Relaxed structures: GeSi13

In GeSi13, every Ge atom was replaced by C or Sn. Each began in the structure of GeSi13, and the atoms and the lattice relaxed within its symmetry.

GeSi13 (R3m), relaxed in r2SCAN:
{"group": "R3m", "cell": {"a": 3.86, "c": 66.167}, "sites": [["Ge", "3a", 0, 0, 0.5], ["Si", "3a", 0, 0, 0.0712], ["Si", "3a", 0, 0, 0.1068], ["Si", "3a", 0, 0, 0.2147], ["Si", "3a", 0, 0, 0.2503], ["Si", "3a", 0, 0, 0.3571], ["Si", "3a", 0, 0, 0.3927], ["Si", "3a", 0, 0, 0.5363], ["Si", "3a", 0, 0, 0.6429], ["Si", "3a", 0, 0, 0.6786], ["Si", "3a", 0, 0, 0.7853], ["Si", "3a", 0, 0, 0.8208], ["Si", "3a", 0, 0, 0.9288], ["Si", "3a", 0, 0, 0.9645]]}

GeSi13 (R3m), relaxed in r2SCAN+rVV10:
{"group": "R3m", "cell": {"a": 3.853, "c": 66.056}, "sites": [["Ge", "3a", 0, 0, 0.5], ["Si", "3a", 0, 0, 0.0712], ["Si", "3a", 0, 0, 0.1068], ["Si", "3a", 0, 0, 0.2147], ["Si", "3a", 0, 0, 0.2503], ["Si", "3a", 0, 0, 0.3571], ["Si", "3a", 0, 0, 0.3927], ["Si", "3a", 0, 0, 0.5363], ["Si", "3a", 0, 0, 0.6429], ["Si", "3a", 0, 0, 0.6786], ["Si", "3a", 0, 0, 0.7853], ["Si", "3a", 0, 0, 0.8208], ["Si", "3a", 0, 0, 0.9288], ["Si", "3a", 0, 0, 0.9645]]}

CSi13 (R3m), relaxed in PBEsol:
{"group": "R3m", "cell": {"a": 3.744, "c": 64.565}, "sites": [["C", "3a", 0, 0, 0.4991], ["Si", "3a", 0, 0, 0.0374], ["Si", "3a", 0, 0, 0.0737], ["Si", "3a", 0, 0, 0.1741], ["Si", "3a", 0, 0, 0.2104], ["Si", "3a", 0, 0, 0.3215], ["Si", "3a", 0, 0, 0.3579], ["Si", "3a", 0, 0, 0.4695], ["Si", "3a", 0, 0, 0.6056], ["Si", "3a", 0, 0, 0.642], ["Si", "3a", 0, 0, 0.7533], ["Si", "3a", 0, 0, 0.7896], ["Si", "3a", 0, 0, 0.8898], ["Si", "3a", 0, 0, 0.9261]]}

SnSi13 (R3m), relaxed in PBEsol:
{"group": "R3m", "cell": {"a": 3.891, "c": 66.999}, "sites": [["Si", "3a", 0, 0, 0.0346], ["Si", "3a", 0, 0, 0.0697], ["Si", "3a", 0, 0, 0.1823], ["Si", "3a", 0, 0, 0.2171], ["Si", "3a", 0, 0, 0.3215], ["Si", "3a", 0, 0, 0.3566], ["Si", "3a", 0, 0, 0.4609], ["Si", "3a", 0, 0, 0.6083], ["Si", "3a", 0, 0, 0.6435], ["Si", "3a", 0, 0, 0.7477], ["Si", "3a", 0, 0, 0.7829], ["Si", "3a", 0, 0, 0.8952], ["Si", "3a", 0, 0, 0.9303], ["Sn", "3a", 0, 0, 0.4994]]}

SnSi13 (R3m), relaxed in r2SCAN+rVV10:
{"group": "R3m", "cell": {"a": 3.894, "c": 67.015}, "sites": [["Si", "3a", 0, 0, 0.0698], ["Si", "3a", 0, 0, 0.105], ["Si", "3a", 0, 0, 0.217], ["Si", "3a", 0, 0, 0.2521], ["Si", "3a", 0, 0, 0.3566], ["Si", "3a", 0, 0, 0.3917], ["Si", "3a", 0, 0, 0.539], ["Si", "3a", 0, 0, 0.6434], ["Si", "3a", 0, 0, 0.6785], ["Si", "3a", 0, 0, 0.783], ["Si", "3a", 0, 0, 0.8178], ["Si", "3a", 0, 0, 0.9302], ["Si", "3a", 0, 0, 0.9653], ["Sn", "3a", 0, 0, 0.5004]]}

SnSi13 (R3m), held on the lattice of GeSi13, relaxed in r2SCAN:
{"group": "R3m", "cell": {"a": 3.861, "c": 66.145}, "sites": [["Si", "3a", 0, 0, 0.0346], ["Si", "3a", 0, 0, 0.0698], ["Si", "3a", 0, 0, 0.1822], ["Si", "3a", 0, 0, 0.2171], ["Si", "3a", 0, 0, 0.3214], ["Si", "3a", 0, 0, 0.3566], ["Si", "3a", 0, 0, 0.4609], ["Si", "3a", 0, 0, 0.6083], ["Si", "3a", 0, 0, 0.6435], ["Si", "3a", 0, 0, 0.7478], ["Si", "3a", 0, 0, 0.783], ["Si", "3a", 0, 0, 0.8951], ["Si", "3a", 0, 0, 0.9303], ["Sn", "3a", 0, 0, 0.4995]]}

SnSi13 (R3m), held on the lattice of GeSi13, relaxed in PBEsol:
{"group": "R3m", "cell": {"a": 3.854, "c": 66.014}, "sites": [["Si", "3a", 0, 0, 0.0696], ["Si", "3a", 0, 0, 0.1048], ["Si", "3a", 0, 0, 0.2171], ["Si", "3a", 0, 0, 0.2524], ["Si", "3a", 0, 0, 0.3564], ["Si", "3a", 0, 0, 0.3917], ["Si", "3a", 0, 0, 0.5393], ["Si", "3a", 0, 0, 0.6433], ["Si", "3a", 0, 0, 0.6786], ["Si", "3a", 0, 0, 0.7827], ["Si", "3a", 0, 0, 0.8177], ["Si", "3a", 0, 0, 0.9302], ["Si", "3a", 0, 0, 0.9655], ["Sn", "3a", 0, 0, 0.5007]]}
